Al3Mo5 (Imm2)

This crystal was modelled from Ta3Mo5 (Imm2) by replacing Ta by Al.

Method
VASP relaxed the cell in r2SCAN, with PBE PAW potentials (Al, Mo_sv), a 450 eV cutoff, Gaussian smearing of 0.1 eV. A copy was also relaxed with PBEsol (VASP), the machine-learned potential PET-OMAD-S and BEEF-vdW (VASP).

Computing times, on virtual CPUs of a shared Intel Xeon server
Method | k-points | One run
r2SCAN (VASP) | 11×11×11 | 3.6 min on 6 CPUs
PBEsol (VASP) | 11×11×11 | 4.3 min on 2 CPUs
BEEF-vdW (VASP) | 11×11×11 | 2.8 min on 4 CPUs
PET-OMAD-S | n/a | under 1 s on 1 CPU
One run is the wall time to compute the 8-atom cell from scratch, at fixed geometry with those k-points, plus any analysis of its bands, orbitals and charges, which differs between methods.

BEEF-vdW is a GGA with nonlocal correlation for dispersion forces, fitted with surface chemistry in mind. The density of states is a broadened average over interpolated bands, and can be 20% or more from the value at the Fermi level itself.

Structure
The crystal is orthorhombic (Imm2). Its primitive cell in extended XYZ format, in Å:
8
Lattice="0 0 3.3411 -4.2991 0 0 2.1495 -8.4979 -1.6706" pbc="T T T"
Mo -2.15 -0.223 1.671
Mo 0 -4.165 0
Mo 0 -6.394 1.671
Mo -2.15 -6.438 0
Mo -2.15 -2.223 0
Al -2.15 -8.48 1.671
Al -2.15 -4.376 1.671
Al 0 -2.115 1.671

Properties
Formation energy (eV/atom): r2SCAN gives −0.084, PBEsol gives −0.056, PET-OMAD-S gives −0.035, BEEF-vdW gives −0.077
Volume per atom (Å³): r2SCAN gives 15.26, PBEsol gives 15.03, PET-OMAD-S gives 15.00, BEEF-vdW gives 15.49
Density of states at E_F (states/eV per atom): r2SCAN gives 0.67, PBEsol gives 0.75, BEEF-vdW gives 0.77

It has no band gap in r2SCAN, and the states at the Fermi level are mainly Mo d.

Stability
At 0 K, PET-OMAD-S finds it unstable against strain.